Relaxed structures: PtPdCu6

One point defect at a time was put into PtPdCu6: Pd-on-Cu antisite (next to 8 Cu, 2 Pd and 2 Pt); Pd vacancy; Cu-on-Pd antisite. The perfect cell has 32 atoms. Its lattice was held, and the atoms relaxed.

A neutral Pd-on-Cu antisite (next to 8 Cu, 2 Pd and 2 Pt) in PtPdCu6 (P4/mmm), 32-atom cell, relaxed in r2SCAN:
32
Lattice="0 7.3611 0 -7.3611 0 0 3.6806 3.6806 7.351" pbc="T T T"
Pd -3.681 3.681 0.008
Pd -3.681 7.361 0.008
Cu -3.681 1.84 1.837
Pd 0 1.84 1.818
Cu -5.524 3.712 1.835
Cu -1.837 3.712 1.835
Cu -3.681 5.521 1.834
Cu 0 5.521 1.837
Cu -5.524 7.33 1.835
Cu -1.837 7.33 1.835
Pt -3.681 3.683 3.668
Pt 0 3.728 3.726
Cu -5.507 5.521 3.689
Cu -1.854 5.521 3.689
Pt 0 7.314 3.726
Pt -3.681 7.359 3.668
Cu -1.836 9.201 3.692
Cu 1.836 9.201 3.692
Cu -1.841 3.68 5.518
Cu 1.841 3.68 5.518
Cu -3.681 5.521 5.521
Cu -1.841 7.362 5.518
Cu 1.841 7.362 5.518
Cu -3.681 9.201 5.475
Cu 0 9.201 5.518
Cu 0 5.521 5.554
Cu -1.842 5.521 7.332
Cu 1.842 5.521 7.332
Pd -3.681 7.419 7.3
Cu -1.823 9.201 7.341
Cu 1.823 9.201 7.341
Pd -3.681 10.984 7.3

A neutral Pd-on-Cu antisite (next to 8 Cu, 2 Pd and 2 Pt) in PtPdCu6 (P4/mmm), 32-atom cell, relaxed in PBEsol:
32
Lattice="0 7.3248 0 -7.3248 0 0 3.6624 3.6624 7.3179" pbc="T T T"
Pd -3.662 3.663 0.007
Pd -3.662 7.324 0.007
Cu -3.662 1.831 1.827
Pd 0 1.831 1.812
Cu -5.496 3.691 1.826
Cu -1.829 3.691 1.826
Cu -3.662 5.494 1.825
Cu 0 5.494 1.826
Cu -5.496 7.296 1.826
Cu -1.829 7.296 1.826
Pt -3.662 3.665 3.653
Pt 0 3.707 3.705
Cu -5.481 5.494 3.672
Cu -1.844 5.494 3.672
Pt -3.662 7.322 3.653
Pt 0 7.28 3.705
Cu -1.828 9.156 3.674
Cu 1.828 9.156 3.674
Cu -1.832 3.662 5.494
Cu 1.832 3.662 5.494
Cu -3.662 5.494 5.498
Cu 0 5.494 5.528
Cu -1.832 7.326 5.494
Cu 1.832 7.326 5.494
Cu -3.662 9.156 5.455
Cu 0 9.156 5.493
Cu -1.832 5.494 7.301
Cu 1.832 5.494 7.301
Pd -3.662 7.378 7.271
Cu -1.816 9.156 7.307
Cu 1.816 9.156 7.307
Pd -3.662 10.934 7.271

A neutral Pd vacancy in PtPdCu6 (P4/mmm), 32-atom cell, relaxed in r2SCAN:
{"group": "I4/mmm", "cell": {"a": 7.361, "c": 14.702}, "sites": [["Cu", "8f", 0.25, 0.25, 0.25], ["Cu", "8h", 0.2455, 0.2455, 0], ["Cu", "16n", 0, 0.2451, 0.1222], ["Cu", "16n", 0, 0.251, 0.3754], ["Pd", "2b", 0, 0, 0.5], ["Pd", "4c", 0, 0.5, 0], ["Pt", "4d", 0, 0.5, 0.25], ["Pt", "4e", 0, 0, 0.2491]]}

A neutral Pd vacancy in PtPdCu6 (P4/mmm), 32-atom cell, relaxed in PBEsol:
{"group": "I4/mmm", "cell": {"a": 7.325, "c": 14.636}, "sites": [["Cu", "8f", 0.25, 0.25, 0.25], ["Cu", "8h", 0.2456, 0.2456, 0], ["Cu", "16n", 0, 0.2451, 0.1221], ["Cu", "16n", 0, 0.251, 0.3755], ["Pd", "2b", 0, 0, 0.5], ["Pd", "4c", 0, 0.5, 0], ["Pt", "4d", 0, 0.5, 0.25], ["Pt", "4e", 0, 0, 0.2493]]}

A neutral Cu-on-Pd antisite in PtPdCu6 (P4/mmm), 32-atom cell, relaxed in r2SCAN:
{"group": "I4/mmm", "cell": {"a": 7.361, "c": 14.702}, "sites": [["Cu", "2a", 0, 0, 0], ["Cu", "8f", 0.25, 0.25, 0.25], ["Cu", "8h", 0.2467, 0.2467, 0], ["Cu", "16n", 0, 0.2467, 0.1232], ["Cu", "16n", 0, 0.2503, 0.3753], ["Pd", "2b", 0, 0, 0.5], ["Pd", "4c", 0, 0.5, 0], ["Pt", "4d", 0, 0.5, 0.25], ["Pt", "4e", 0, 0, 0.2498]]}

A neutral Cu-on-Pd antisite in PtPdCu6 (P4/mmm), 32-atom cell, relaxed in PBEsol:
{"group": "I4/mmm", "cell": {"a": 7.325, "c": 14.636}, "sites": [["Cu", "2a", 0, 0, 0], ["Cu", "8f", 0.25, 0.25, 0.25], ["Cu", "8h", 0.2469, 0.2469, 0], ["Cu", "16n", 0, 0.2469, 0.1232], ["Cu", "16n", 0, 0.2503, 0.3753], ["Pd", "2b", 0, 0, 0.5], ["Pd", "4c", 0, 0.5, 0], ["Pt", "4d", 0, 0.5, 0.25], ["Pt", "4e", 0, 0, 0.2498]]}
